Relaxed structures: La2Ir5Ni5

In La2Ir5Ni5, one Ir atom in 10 (next to 4 Ir and 4 Ni) was replaced by Co, Cu or Pt. All runs used one cell of 24 atoms, in which the atoms and the lattice relaxed.

La2Ir5Ni5 (Pmmm), relaxed in PBEsol:
{"group": "Pmmm", "cell": {"a": 4.009, "b": 5.231, "c": 8.885}, "sites": [["Ir", "1f", 0.5, 0.5, 0], ["Ir", "4v", 0.5, 0.2459, 0.2534], ["La", "1a", 0, 0, 0], ["La", "1g", 0, 0.5, 0.5], ["Ni", "1d", 0.5, 0, 0.5], ["Ni", "2q", 0, 0, 0.3437], ["Ni", "2r", 0, 0.5, 0.1685]]}

La2Ir5Ni5 (Pmmm), relaxed in HSE06:
{"group": "Pmmm", "cell": {"a": 4.045, "b": 5.217, "c": 8.915}, "sites": [["Ir", "1f", 0.5, 0.5, 0], ["Ir", "4v", 0.5, 0.2464, 0.2527], ["La", "1a", 0, 0, 0], ["La", "1g", 0, 0.5, 0.5], ["Ni", "1d", 0.5, 0, 0.5], ["Ni", "2q", 0, 0, 0.3412], ["Ni", "2r", 0, 0.5, 0.1674]]}

La2Ir5Ni5 (Pmmm), relaxed in HSE03:
{"group": "Pmmm", "cell": {"a": 4.044, "b": 5.226, "c": 8.919}, "sites": [["Ir", "1f", 0.5, 0.5, 0], ["Ir", "4v", 0.5, 0.2464, 0.2528], ["La", "1a", 0, 0, 0], ["La", "1g", 0, 0.5, 0.5], ["Ni", "1d", 0.5, 0, 0.5], ["Ni", "2q", 0, 0, 0.3412], ["Ni", "2r", 0, 0.5, 0.1676]]}

Co substituting for Ir (next to 4 Ir and 4 Ni) in La2Ir5Ni5 (Pmmm), 1 in 10, relaxed in r2SCAN:
{"group": "Fmmm", "cell": {"a": 8.033, "b": 10.554, "c": 17.659}, "sites": [["Co", "4b", 0, 0, 0.5], ["Ir", "4a", 0, 0, 0], ["Ir", "16m", 0, 0.1258, 0.376], ["Ir", "16m", 0, 0.127, 0.1266], ["La", "8d", 0.25, 0, 0.25], ["La", "8e", 0.25, 0.25, 0], ["Ni", "8c", 0, 0.25, 0.25], ["Ni", "16j", 0.25, 0.25, 0.1715], ["Ni", "16n", 0.2466, 0, 0.419]]}

Co substituting for Ir (next to 4 Ir and 4 Ni) in La2Ir5Ni5 (Pmmm), 1 in 10, relaxed in PBEsol:
{"group": "Fmmm", "cell": {"a": 8.005, "b": 10.47, "c": 17.549}, "sites": [["Co", "4b", 0, 0, 0.5], ["Ir", "4a", 0, 0, 0], ["Ir", "16m", 0, 0.1257, 0.3759], ["Ir", "16m", 0, 0.127, 0.1265], ["La", "8d", 0.25, 0, 0.25], ["La", "8e", 0.25, 0.25, 0], ["Ni", "8c", 0, 0.25, 0.25], ["Ni", "16j", 0.25, 0.25, 0.1714], ["Ni", "16n", 0.2469, 0, 0.4189]]}

Co substituting for Ir (next to 4 Ir and 4 Ni) in La2Ir5Ni5 (Pmmm), 1 in 10, relaxed in HSE06:
{"group": "Fmmm", "cell": {"a": 8.077, "b": 10.443, "c": 17.615}, "sites": [["Co", "4b", 0, 0, 0.5], ["Ir", "4a", 0, 0, 0], ["Ir", "16m", 0, 0.1257, 0.3763], ["Ir", "16m", 0, 0.1267, 0.1261], ["La", "8d", 0.25, 0, 0.25], ["La", "8e", 0.25, 0.25, 0], ["Ni", "8c", 0, 0.25, 0.25], ["Ni", "16j", 0.25, 0.25, 0.1704], ["Ni", "16n", 0.2466, 0, 0.4187]]}

Co substituting for Ir (next to 4 Ir and 4 Ni) in La2Ir5Ni5 (Pmmm), 1 in 10, relaxed in HSE03:
{"group": "Fmmm", "cell": {"a": 8.076, "b": 10.461, "c": 17.623}, "sites": [["Co", "4b", 0, 0, 0.5], ["Ir", "4a", 0, 0, 0], ["Ir", "16m", 0, 0.1257, 0.3762], ["Ir", "16m", 0, 0.1267, 0.1262], ["La", "8d", 0.25, 0, 0.25], ["La", "8e", 0.25, 0.25, 0], ["Ni", "8c", 0, 0.25, 0.25], ["Ni", "16j", 0.25, 0.25, 0.1704], ["Ni", "16n", 0.2466, 0, 0.4187]]}

Cu substituting for Ir (next to 4 Ir and 4 Ni) in La2Ir5Ni5 (Pmmm), 1 in 10, relaxed in r2SCAN:
{"group": "Fmmm", "cell": {"a": 8.058, "b": 10.533, "c": 17.746}, "sites": [["Cu", "4b", 0, 0, 0.5], ["Ir", "4a", 0, 0, 0], ["Ir", "16m", 0, 0.1243, 0.3724], ["Ir", "16m", 0, 0.1279, 0.1259], ["La", "8d", 0.25, 0, 0.25], ["La", "8e", 0.25, 0.25, 0], ["Ni", "8c", 0, 0.25, 0.25], ["Ni", "16j", 0.25, 0.25, 0.1717], ["Ni", "16n", 0.2477, 0, 0.4166]]}

Cu substituting for Ir (next to 4 Ir and 4 Ni) in La2Ir5Ni5 (Pmmm), 1 in 10, relaxed in PBEsol:
{"group": "Fmmm", "cell": {"a": 8.028, "b": 10.451, "c": 17.63}, "sites": [["Cu", "4b", 0, 0, 0.5], ["Ir", "4a", 0, 0, 0], ["Ir", "16m", 0, 0.1243, 0.3725], ["Ir", "16m", 0, 0.1277, 0.1259], ["La", "8d", 0.25, 0, 0.25], ["La", "8e", 0.25, 0.25, 0], ["Ni", "8c", 0, 0.25, 0.25], ["Ni", "16j", 0.25, 0.25, 0.1715], ["Ni", "16n", 0.2476, 0, 0.4167]]}

Cu substituting for Ir (next to 4 Ir and 4 Ni) in La2Ir5Ni5 (Pmmm), 1 in 10, relaxed in HSE06:
{"group": "Fmmm", "cell": {"a": 8.118, "b": 10.411, "c": 17.727}, "sites": [["Cu", "4b", 0, 0, 0.5], ["Ir", "4a", 0, 0, 0], ["Ir", "16m", 0, 0.1231, 0.3715], ["Ir", "16m", 0, 0.129, 0.1246], ["La", "8d", 0.25, 0, 0.25], ["La", "8e", 0.25, 0.25, 0], ["Ni", "8c", 0, 0.25, 0.25], ["Ni", "16j", 0.25, 0.25, 0.1711], ["Ni", "16n", 0.2492, 0, 0.4154]]}

Cu substituting for Ir (next to 4 Ir and 4 Ni) in La2Ir5Ni5 (Pmmm), 1 in 10, relaxed in HSE03:
{"group": "Fmmm", "cell": {"a": 8.116, "b": 10.43, "c": 17.733}, "sites": [["Cu", "4b", 0, 0, 0.5], ["Ir", "4a", 0, 0, 0], ["Ir", "16m", 0, 0.1233, 0.3716], ["Ir", "16m", 0, 0.1287, 0.1248], ["La", "8d", 0.25, 0, 0.25], ["La", "8e", 0.25, 0.25, 0], ["Ni", "8c", 0, 0.25, 0.25], ["Ni", "16j", 0.25, 0.25, 0.1709], ["Ni", "16n", 0.2491, 0, 0.4155]]}

Pt substituting for Ir (next to 4 Ir and 4 Ni) in La2Ir5Ni5 (Pmmm), 1 in 10, relaxed in r2SCAN:
{"group": "Fmmm", "cell": {"a": 8.044, "b": 10.526, "c": 17.972}, "sites": [["Ir", "4a", 0, 0, 0], ["Ir", "16m", 0, 0.1263, 0.3712], ["Ir", "16m", 0, 0.1275, 0.1264], ["La", "8d", 0.25, 0, 0.25], ["La", "8e", 0.25, 0.25, 0], ["Ni", "8c", 0, 0.25, 0.25], ["Ni", "16j", 0.25, 0.25, 0.1719], ["Ni", "16n", 0.2496, 0, 0.0854], ["Pt", "4b", 0, 0, 0.5]]}

Pt substituting for Ir (next to 4 Ir and 4 Ni) in La2Ir5Ni5 (Pmmm), 1 in 10, relaxed in PBEsol:
{"group": "Fmmm", "cell": {"a": 8.017, "b": 10.446, "c": 17.846}, "sites": [["Ir", "4a", 0, 0, 0], ["Ir", "16m", 0, 0.1263, 0.3714], ["Ir", "16m", 0, 0.1274, 0.1264], ["La", "8d", 0.25, 0, 0.25], ["La", "8e", 0.25, 0.25, 0], ["Ni", "8c", 0, 0.25, 0.25], ["Ni", "16j", 0.25, 0.25, 0.1719], ["Ni", "16n", 0.2497, 0, 0.0854], ["Pt", "4b", 0, 0, 0.5]]}

Pt substituting for Ir (next to 4 Ir and 4 Ni) in La2Ir5Ni5 (Pmmm), 1 in 10, relaxed in HSE06:
{"group": "Fmmm", "cell": {"a": 8.084, "b": 10.417, "c": 17.929}, "sites": [["Ir", "4a", 0, 0, 0], ["Ir", "16m", 0, 0.1256, 0.3711], ["Ir", "16m", 0, 0.1276, 0.1258], ["La", "8d", 0.25, 0, 0.25], ["La", "8e", 0.25, 0.25, 0], ["Ni", "8c", 0, 0.25, 0.25], ["Ni", "16j", 0.25, 0.25, 0.171], ["Ni", "16n", 0.2491, 0, 0.0849], ["Pt", "4b", 0, 0, 0.5]]}

Pt substituting for Ir (next to 4 Ir and 4 Ni) in La2Ir5Ni5 (Pmmm), 1 in 10, relaxed in HSE03:
{"group": "Fmmm", "cell": {"a": 8.086, "b": 10.436, "c": 17.93}, "sites": [["Ir", "4a", 0, 0, 0], ["Ir", "16m", 0, 0.1258, 0.3711], ["Ir", "16m", 0, 0.1275, 0.1259], ["La", "8d", 0.25, 0, 0.25], ["La", "8e", 0.25, 0.25, 0], ["Ni", "8c", 0, 0.25, 0.25], ["Ni", "16j", 0.25, 0.25, 0.1709], ["Ni", "16n", 0.2492, 0, 0.085], ["Pt", "4b", 0, 0, 0.5]]}
